Relaxed structures: BiAs3Se6

Films of BiAs3Se6 with (010) faces were cut to different thicknesses. Each has the bulk's composition, and bare surfaces. Indices refer to the conventional cell of the ordered crystal (P21/m). The in-plane lattice was held at the bulk's, and all atoms relaxed.

The (010) surface of BiAs3Se6 (P21/m), 3.8 Å film, relaxed in PBEsol:
20
Lattice="11.7848 -0.0004 0 -3.9037 10.9414 0 0 0 14.9158" pbc="T T F"
Se 5.787 7.485 6.083
Se 3.843 0.485 6.408
Se 5.273 4.114 6.512
Se -0.307 4.824 6.503
As 9.057 7.305 6.475
Bi 3.362 8.676 6.639
Se 8.329 9.612 6.802
As 2.101 4.918 6.949
As 9.284 0.809 6.953
Se -0.592 7.878 7.447
Se 8.473 3.063 7.469
As 5.78 6.023 7.967
As -1.403 10.132 7.962
Se -0.448 1.329 8.114
Bi 4.519 2.266 8.277
As -1.175 3.636 8.441
Se 8.188 6.117 8.413
Se 2.608 6.827 8.404
Se 4.038 10.456 8.508
Se 2.094 3.456 8.833

The (010) surface of BiAs3Se6 (P21/m), 5.7 Å film, relaxed in PBEsol:
30
Lattice="11.7848 -0.0004 0 -3.9037 10.9414 0 0 0 16.8316" pbc="T T F"
Se 5.083 3.765 6.155
Se 6.813 0.055 6.528
Se -0.433 5.889 6.504
Se 4.287 7.396 6.5
Se 7.508 9.931 6.487
As 9.947 1.124 6.616
As 2.87 3.323 6.649
Se 8.314 3.389 6.572
As -2.082 7.437 6.668
Bi 1.908 8.552 6.868
Se 3.272 1.66 8.416
Se -0.513 2.196 8.416
Bi 6.281 2.406 8.416
As 9.546 4.388 8.416
Se 2.36 5.12 8.416
As 4.656 6.006 8.416
Se 8.1 6.466 8.416
Se -1.096 9.002 8.416
As -3.093 10.681 8.416
Se 4.805 10.848 8.416
Bi 1.908 8.552 9.963
As 9.947 1.124 10.215
As 2.87 3.323 10.183
As -2.082 7.437 10.163
Se 6.813 0.055 10.304
Se 8.314 3.389 10.26
Se -0.433 5.889 10.328
Se 4.287 7.396 10.331
Se 7.508 9.931 10.345
Se 5.083 3.765 10.677
